Relaxed structures: Ru2CuAl

Biaxial strain was applied to Ru2CuAl in the (001) plane. Positive strain is tensile. Indices refer to the conventional cell of the ordered crystal (Pmn21). The atoms and the rest of the lattice relaxed, so that the only stress is the imposed one.

Ru2CuAl (Pmn21), +1.5% biaxial strain in the (001) plane, relaxed in PBEsol (VASP):
{"group": "Pmn2_1", "cell": {"a": 4.389, "b": 4.622, "c": 5.218}, "sites": [["Al", "2a", 0, 0.3308, 0.1254], ["Cu", "2a", 0, 0.8328, 0.8753], ["Ru", "2a", 0, 0.319, 0.627], ["Ru", "2a", 0, 0.8212, 0.3723]]}

Ru2CuAl (Pmn21), +3% biaxial strain in the (001) plane, relaxed in PBEsol (VASP):
{"group": "Pmn2_1", "cell": {"a": 4.454, "b": 4.69, "c": 5.162}, "sites": [["Al", "2a", 0, 0.3327, 0.1255], ["Cu", "2a", 0, 0.8347, 0.8751], ["Ru", "2a", 0, 0.3198, 0.6271], ["Ru", "2a", 0, 0.8216, 0.3722]]}

Ru2CuAl (Pmn21), +4.5% biaxial strain in the (001) plane, relaxed in PBEsol (VASP):
{"group": "Pmn2_1", "cell": {"a": 4.518, "b": 4.758, "c": 5.116}, "sites": [["Al", "2a", 0, 0.3337, 0.1257], ["Cu", "2a", 0, 0.8356, 0.8749], ["Ru", "2a", 0, 0.3195, 0.6274], ["Ru", "2a", 0, 0.8207, 0.372]]}

Ru2CuAl (Pmn21), +4.5% biaxial strain in the (001) plane, other dimensions held, relaxed in PBEsol (VASP):
{"group": "Pmn2_1", "cell": {"a": 4.518, "b": 4.758, "c": 5.294}, "sites": [["Al", "2a", 0, 0.3293, 0.1261], ["Cu", "2a", 0, 0.8335, 0.8749], ["Ru", "2a", 0, 0.3153, 0.6281], ["Ru", "2a", 0, 0.8121, 0.3709]]}
